Computed properties of Sc8Au6CdIn (C2/m)

This crystal was built from Sc4Au3In (R-3m) by replacing 50% of the In by Sn in an ordered pattern, then replacing Sn by Cd.

VASP relaxed the cell in r2SCAN, with PBE PAW potentials (Sc_sv, Cd, In_d, Au), a 450 eV cutoff, Gaussian smearing of 0.1 eV. A copy was also relaxed with PBEsol (VASP) and the machine-learned potential PET-OMAD-S.

Computing times, on virtual CPUs of a shared Intel Xeon server
Method | k-points | One run
r2SCAN (VASP) | 7×4×7 | 8.5 min on 16 CPUs
PBEsol (VASP) | 7×4×7 | 3 min on 12 CPUs
rMS-RPBEl (VASP) | 7×4×7 | 5.8 min on 16 CPUs
PET-OMAD-S | n/a | under 1 s on 1 CPU
One run is the wall time to compute the 16-atom cell from scratch, at fixed geometry with those k-points, plus any analysis of its bands, orbitals and charges, which differs between methods.

The density of states is a broadened average over interpolated bands, and can be 20% or more from the value at the Fermi level itself.

data_Sc8Au6CdIn
_symmetry_space_group_name_H-M 'C2/m'
_symmetry_Int_Tables_number 12
_cell_length_a 16.087
_cell_length_b 4.831
_cell_length_c 8.384
_cell_angle_alpha 90
_cell_angle_beta 99.91
_cell_angle_gamma 90
loop_
_atom_site_label
_atom_site_fract_x
_atom_site_fract_y
_atom_site_fract_z
Sc1 0.0709 0 0.1881
Sc2 0.4296 0 0.3075
Sc3 0.6936 0 0.0646
Sc4 0.1936 0 0.5643
Cd1 0 0.5 0
In1 0 0 0.5
Au1 0.2513 0 0.2519
Au2 0.111 0 0.8715
Au3 0.6115 0 0.3698

Formation energy (eV/atom): r2SCAN gives −0.774, PBEsol gives −0.725, PET-OMAD-S gives −0.733
Volume per atom (Å³): r2SCAN gives 20.06, PBEsol gives 19.49, PET-OMAD-S gives 19.43
Bulk modulus (GPa): PET-OMAD-S gives 100
Density of states within 0.4 eV of E_F (states/eV per atom): r2SCAN gives 0.73, PBEsol gives 0.87

It has no band gap in r2SCAN, and the states at the Fermi level are mainly Sc d.

At 0 K, PET-OMAD-S finds no imaginary vibration in a supercell of 32 atoms.